Magnetic moments of NdFe9Si4 (I4/mcm)

The starting structure is that of CeCo9Si4 (I4/mcm), with Ce replaced by Nd, and Co replaced by Fe.

VASP relaxed the atoms and the lattice in PBE, with PBE PAW potentials (Si, Fe_pv, Nd_3), a 520 eV cutoff, Gaussian smearing of 0.1 eV and 5×5×5 k-points along the computed cell's own vectors. The spins are collinear and spin–orbit coupling is left out, so no moment has an orbital part. An atom's moment is the part within a sphere round it, so the atoms' moments needn't add up to the cell's. In a test, such moments on V to Ni lay typically 0.2 to 0.4 μB from measured ordered moments.

Computing times, on virtual CPUs of a shared server
Method | k-points | Work | Runs | Total CPU time
PBE (VASP) | 5×5×5 | 1 cell of 28 atoms, relaxed | 3 | 4.8 h
A total includes any relaxation, mostly from another method's geometry, and further runs for band edges, spin states, other properties or references, whose cells and meshes can differ.

The 4f electrons of Nd are frozen in the core, as in Nd³⁺, so no computed moment includes theirs. By Hund's rules the free ion has 3.27 μB, from spin and orbit together, and a crystal's field can lower that. The PBE formation energy is against the pure elements, each relaxed by the same method, and has no fitted corrections. In a test on known compounds, such values lay typically 0.05 eV per atom from measured enthalpies, and over 0.18 in one case of ten. It doesn't show whether the crystal is stable against other compounds.

Property | Method and value
Net spin moment of the 28-atom cell, without the 4f electrons of Nd | PBE gives 21.92 μB
Formation energy | PBE gives −0.388 eV/atom
Volume | PBE gives 12.57 Å³ per atom

In PBE the state given has parallel spins, and no gap or one of under 0.1 eV. Its spins started with sizes of 3 μB on Fe. The crystal was relaxed from a start with parallel spins. No other order was tried, so the true one is left open. The relaxation kept the symmetry of the atoms and their starting spins. Any distortions of under 0.02 Å were then averaged out.

The crystal is tetragonal, I4/mcm (No. 140), with a = 7.819 Å, c = 11.511 Å. These and the sites are of the conventional cell, and the computed one has 28 atoms.

Element | Site | Position | Spin moment in PBE, without the 4f electrons of Nd (μB)
Si | 16l | 0.1717, 0.3283, 0.1207 | −0.07
Fe | 16k | 0.2003, 0.0673, 0 | 1.69
Fe | 16l | 0.3761, 0.1239, 0.1797 | 1.21
Fe | 4d | 0, 1/2, 0 | 0.24
Nd | 4a | 0, 0, 1/4 | −0.13